Relaxed structures: YScGaN3

In YScGaN3, every Ga atom was replaced by B, Al or In. Each began in the structure of YScGaN3, and the atoms and the lattice relaxed within its symmetry.

YScGaN3 (Imm2), unstable to distortion according to a learned potential, relaxed in BLYP (VASP):
{"group": "Imm2", "cell": {"a": 3.27, "b": 4.764, "c": 9.727}, "sites": [["Ga", "2a", 0, 0, 0.0061], ["N", "2b", 0, 0.5, 0.0092], ["N", "2b", 0, 0.5, 0.3303], ["N", "2b", 0, 0.5, 0.6513], ["Sc", "2a", 0, 0, 0.6661], ["Y", "2a", 0, 0, 0.3371]]}

YScInN3 (Imm2), relaxed in BLYP (VASP):
{"group": "Imm2", "cell": {"a": 3.384, "b": 4.798, "c": 10.06}, "sites": [["In", "2a", 0, 0, 0.0036], ["N", "2b", 0, 0.5, 0.0081], ["N", "2b", 0, 0.5, 0.3198], ["N", "2b", 0, 0.5, 0.6663], ["Sc", "2a", 0, 0, 0.667], ["Y", "2a", 0, 0, 0.3352]]}

YScAlN3 (Imm2), held on the lattice of YScGaN3, relaxed in PBEsol (Quantum ESPRESSO):
{"group": "Imm2", "cell": {"a": 3.194, "b": 4.661, "c": 9.49}, "sites": [["Al", "2a", 0, 0, 0.0022], ["N", "2b", 0, 0.5, 0.0106], ["N", "2b", 0, 0.5, 0.3423], ["N", "2b", 0, 0.5, 0.6468], ["Sc", "2a", 0, 0, 0.6649], ["Y", "2a", 0, 0, 0.3332]]}
